Crystal record: GdNd8Ir6 (R-3)

The starting structure is that of Nd3Pt2 (R-3), with the Nd on one of its sites replaced by Gd, and Pt replaced by Ir.

VASP relaxed the atoms and the lattice in PBE+U, with PBE PAW potentials (Nd_3, Gd, Ir), a 520 eV cutoff, Gaussian smearing of 0.1 eV, U = 6 eV on Gd f and 4×4×4 k-points along the computed cell's own vectors. The spins are collinear and spin–orbit coupling is left out, so no moment has an orbital part. An atom's moment is the part within a sphere round it, so the atoms' moments needn't add up to the cell's.

Computing times, on virtual CPUs of a shared server
Method | k-points | Work | Runs | Total CPU time
PBE+U (VASP) | 4×4×4 | 1 cell of 15 atoms, relaxed | 2 | 58 min
A total includes any relaxation, mostly from another method's geometry, and further runs for band edges, spin states, other properties or references, whose cells and meshes can differ.

The 4f electrons of Nd are frozen in the core, as in Nd³⁺, so no computed moment includes theirs. By Hund's rules the free ion has 3.27 μB, from spin and orbit together, and a crystal's field can lower that. The PBE+U formation energy is against the pure elements, each relaxed by the same method, and has no fitted corrections. In a test on known compounds, such values lay typically 0.05 eV per atom from measured enthalpies, and over 0.18 in one case of ten. It doesn't show whether the crystal is stable against other compounds.

The crystal is trigonal, R-3 (No. 148, hexagonal axes), with a = 8.838 Å, c = 17.168 Å. These and the sites are of the conventional cell, and the computed one has 15 atoms.

Element | Site | Position | Spin moment in PBE+U, without the 4f electrons of Nd (μB)
Nd | 6c | 0, 0, 0.1979 | 0.01
Nd | 18f | 0.0802, 0.4020, 0.0718 | 0.00
Gd | 3a | 0, 0, 0 | 6.92
Ir | 18f | 0.3548, 0.0715, 0.2367 | −0.02

Property | Method and value
Net spin moment of the 15-atom cell, without the 4f electrons of Nd | PBE+U gives 7.17 μB
Formation energy | PBE+U gives −0.630 eV/atom
Volume | PBE+U gives 25.81 Å³ per atom

In PBE+U the state given has parallel spins, and no gap or one of under 0.1 eV. Its spins started with sizes of 7 μB on Gd. The crystal was relaxed from a start with parallel spins. No other order was tried, so the true one is left open. The relaxation kept the symmetry of the atoms and their starting spins. Any distortions of under 0.02 Å were then averaged out.